Computed properties of HfWS3Se (P3m1)

HfWS3Se was derived from Mo2S3Se (P3m1; itself made from MoS2 by substitution) by replacing Mo by W, then replacing 50% of the W by Re in an ordered pattern, then replacing Re by Hf.

Method
PBE+D3(BJ): plane-wave DFT (our DFT code), gave the structure

Computing times, on virtual CPUs of a shared Intel Xeon (Granite Rapids) server
Method | k-points | One run
PBE+D3(BJ) (our DFT code) | 12×12×3 | 59 s on 1 CPU
TPSS (VASP) | 12×12×3 | not given
HSE06 (our DFT code) | 7×7×2 | 4.1 min on 1 CPU
One run is the wall time to compute the 6-atom cell from scratch, at fixed geometry with those k-points, plus any analysis of its bands, orbitals and charges, which differs between methods.

The density of states is a broadened average over interpolated bands, and can be 20% or more from the value at the Fermi level itself. The formation energy's elemental references include the S8 molecule.

Structure
{"space_group": "P3m1 (No. 156)", "abc_angstrom": [3.36, 3.36, 12.207], "angles": [90, 90, 120], "sites": [["S", "1a", 0, 0, 0.3793], ["S", "1b", 0.3333, 0.6667, 0.879], ["S", "1a", 0, 0, 0.1162], ["Se", "1b", 0.3333, 0.6667, 0.6207], ["Hf", "1b", 0.3333, 0.6667, 0.2473], ["W", "1a", 0, 0, 0.7576]]}

Properties
Method | Formation energy (eV/atom) | Volume per atom (Å³) | Density of states at E_F (states/eV per atom)
PBE+D3(BJ) | −1.068 | 19.89 | 0.24

It has no band gap in PBE+D3(BJ), and the states at the Fermi level are mainly Hf d and S p.